Tl3CoMnO8 (P21/m)

The starting structure is that of K3Mn2O8 (P21/m), with the Mn on one of its sites replaced by Co, and K replaced by Tl.

Method
VASP relaxed the atoms and the lattice in PBE+U, with PBE PAW potentials (O, Mn_pv, Co, Tl_d), a 520 eV cutoff, Gaussian smearing of 0.05 eV, U = 3.9 eV on Mn d, U = 3.32 eV on Co d and 3×4×3 k-points along the computed cell's own vectors. r2SCAN was run once at that geometry, with no U, from the same starting spins. The spins are collinear and spin–orbit coupling is left out, so no moment has an orbital part. An atom's moment is the part within a sphere round it, so the atoms' moments needn't add up to the cell's.

Computing times, on virtual CPUs of a shared Intel Xeon server
Method | k-points | Work | Runs | Total CPU time
PBE+U (VASP) | 3×4×3 | 1 cell of 26 atoms, relaxed | 42 | 40 h
r2SCAN (VASP) | 3×4×3 | 1 cell of 26 atoms, fixed geometry | 1 | 2.6 h
A total includes any relaxation, mostly from another method's geometry, and further runs for band edges, spin states, other properties or references, whose cells and meshes can differ.

A machine-learned potential finds that the relaxed structure, once disturbed, distorts and gains about 29 meV per atom or more. The atoms moved far, or the cell changed much in shape, as it relaxed. So its bonds may not be those of the starting structure. In a metal, r2SCAN tends to overstate moments. The PBE+U formation energy is against the pure elements, each relaxed by the same method but with no U on Mn or Co. It includes the fitted corrections of Wang et al. (2021) that the Materials Project uses: −0.687 eV for each O, −1.668 eV for each Mn and −1.638 eV for each Co. In a test on known compounds, such values lay typically 0.05 eV per atom from measured enthalpies, and over 0.18 in one case of ten. It doesn't show whether the crystal is stable against other compounds.

Structure
The crystal is monoclinic, P21/m (No. 11), with a = 8.074 Å, b = 5.863 Å, c = 9.876 Å, β = 111.3°. These and the sites are of the conventional cell, and the computed one has 26 atoms.

Element | Site | Position | Spin moment in PBE+U (μB) | Spin moment in r2SCAN (μB)
O | 2e | 0.4264, 1/4, 0.4285 | 0.00 | −0.01
O | 2e | 0.7653, 1/4, 0.4607 | 0.01 | 0.02
O | 4f | 0.5210, 0.0151, 0.2305 | 0.01 | 0.02
O | 2e | 0.7547, 1/4, 0.0315 | 0.00 | 0.00
O | 2e | 0.0968, 1/4, 0.0714 | 0.00 | 0.00
O | 4f | 0.9852, 0.0253, 0.2534 | 0.00 | 0.00
Mn | 2e | 0.9550, 1/4, 0.1509 | 0.04 | 0.03
Co | 2e | 0.5623, 1/4, 0.3324 | 0.03 | 0.05
Tl | 2e | 0.1585, 1/4, 0.5294 | 0.00 | 0.00
Tl | 2e | 0.6532, 3/4, 0.0472 | 0.00 | 0.00
Tl | 2e | 0.3318, 3/4, 0.3185 | 0.01 | 0.01

Results
Property | Method and value
Net spin moment of the 26-atom cell | PBE+U gives 0.20 μB, r2SCAN gives 0.30 μB
Formation energy | PBE+U gives −1.017 eV/atom
Volume | PBE+U gives 16.75 Å³ per atom

In PBE+U the state given has no atom with a moment of 0.1 μB or more, and no gap or one of under 0.1 eV. Its spins started with sizes of 5 μB on Mn and 0.6 μB on Co. The crystal was first relaxed from a start with parallel spins, and two other patterns of signs were then tried at that geometry. Both ended with much the same moments as the first. An order that wasn't tried may lie lower. The same was done from high starting moments on Co, which ended 3 meV per atom higher, with up to 2.3 μB on Co. The relaxation kept the symmetry of the atoms and their starting spins. Any distortions of under 0.02 Å were then averaged out.